Relaxed structures: NbCr2

In NbCr2, one Cr atom in 16 was replaced by Ti or Mo. All runs used one cell of 24 atoms, in which the atoms and the lattice relaxed.

Ti substituting for Cr in NbCr2 (Fd-3m), 1 in 16, relaxed in r2SCAN+rVV10:
{"group": "R-3m", "cell": {"a": 9.77, "c": 12.082}, "sites": [["Cr", "9d", 0, 0.5, 0.5], ["Cr", "18f", 0, 0.2492, 0], ["Cr", "18h", 0.0848, 0.1695, 0.6711], ["Nb", "6c", 0, 0, 0.123], ["Nb", "18h", 0.0016, 0.5008, 0.8753], ["Ti", "3b", 0, 0, 0.5]]}

Mo substituting for Cr in NbCr2 (Fd-3m), 1 in 16, relaxed in r2SCAN+rVV10:
{"group": "R-3m", "cell": {"a": 9.797, "c": 12.031}, "sites": [["Cr", "9d", 0, 0.5, 0.5], ["Cr", "18f", 0, 0.2495, 0], ["Cr", "18h", 0.0851, 0.1701, 0.6707], ["Mo", "3b", 0, 0, 0.5], ["Nb", "6c", 0, 0, 0.1233], ["Nb", "18h", 0.0029, 0.5015, 0.8749]]}
